Relaxed structures: BaCl2

Films of BaCl2 with (010) faces were cut to different thicknesses. Each has the bulk's composition, and bare surfaces. The in-plane lattice was held at the bulk's, and all atoms relaxed.

The (010) surface of BaCl2 (Pnma), 4.7 Å film, relaxed in r2SCAN (VASP):
12
Lattice="9.4641 0 0 0 7.8944 0 0 0 15.3408" pbc="T T F"
Cl 1.066 3.165 6.138
Cl 3.666 7.113 6.138
Cl 6.053 3.334 6.307
Cl 8.143 7.282 6.307
Ba 3.568 1.968 7.44
Ba 1.164 5.915 7.44
Ba 8.3 1.979 7.901
Ba 5.896 5.927 7.901
Cl 1.321 0.613 9.034
Cl 3.411 4.56 9.034
Cl 5.798 0.782 9.203
Cl 8.398 4.729 9.203

The (010) surface of BaCl2 (Pnma), 7.0 Å film, relaxed in r2SCAN (VASP):
18
Lattice="9.4641 0 0 0 7.8944 0 0 0 17.6817" pbc="T T F"
Cl 1.056 3.12 5.71
Cl 3.676 7.067 5.71
Ba 3.689 2.045 6.574
Ba 1.043 5.992 6.574
Cl 6.33 3.496 6.778
Cl 7.866 7.443 6.778
Cl 1.607 0.442 8.841
Cl 5.178 0.778 8.841
Ba 8.152 1.823 8.841
Cl 3.125 4.389 8.841
Cl 9.018 4.725 8.841
Ba 6.045 5.77 8.841
Cl 6.33 3.496 10.904
Cl 7.866 7.443 10.904
Ba 3.689 2.045 11.108
Ba 1.043 5.992 11.108
Cl 1.056 3.12 11.972
Cl 3.676 7.067 11.972

The (010) surface of BaCl2 (Pnma), 9.4 Å film, relaxed in r2SCAN (VASP):
24
Lattice="9.4641 0 0 0 7.8944 0 0 0 20.0225" pbc="T T F"
Cl 0.872 2.99 6.017
Cl 3.86 6.937 6.017
Cl 6.294 3.587 6.59
Cl 7.903 7.534 6.59
Ba 3.675 2.006 6.767
Ba 1.057 5.953 6.767
Ba 8.406 2.037 8.462
Ba 5.79 5.984 8.462
Cl 1.651 0.351 8.748
Cl 3.081 4.298 8.748
Cl 5.447 1.129 8.996
Cl 8.749 5.077 8.996
Cl 0.715 2.818 11.027
Cl 4.017 6.765 11.027
Cl 6.383 3.596 11.275
Cl 7.813 7.543 11.275
Ba 3.674 1.91 11.56
Ba 1.058 5.858 11.56
Ba 8.407 1.941 13.255
Ba 5.789 5.889 13.255
Cl 1.562 0.36 13.432
Cl 3.171 4.307 13.432
Cl 5.604 0.958 14.006
Cl 8.592 4.905 14.006

The (010) surface of BaCl2 (Pnma), 9.4 Å film, relaxed in PBEsol (GPAW):
24
Lattice="9.3588 0 0 0 7.7729 0 0 0 20.0225" pbc="T T F"
Cl 0.851 2.928 6.052
Cl 3.829 6.814 6.052
Cl 6.23 3.52 6.615
Cl 7.808 7.406 6.615
Ba 3.633 1.97 6.798
Ba 1.047 5.856 6.798
Ba 8.316 2 8.474
Ba 5.723 5.886 8.474
Cl 1.644 0.348 8.758
Cl 3.035 4.235 8.758
Cl 5.391 1.12 9.018
Cl 8.648 5.006 9.018
Cl 0.711 2.767 11.004
Cl 3.968 6.653 11.004
Cl 6.324 3.538 11.264
Cl 7.715 7.425 11.264
Ba 3.636 1.887 11.549
Ba 1.043 5.773 11.549
Ba 8.312 1.917 13.224
Ba 5.726 5.803 13.224
Cl 1.551 0.367 13.408
Cl 3.129 4.253 13.408
Cl 5.53 0.958 13.97
Cl 8.508 4.845 13.97
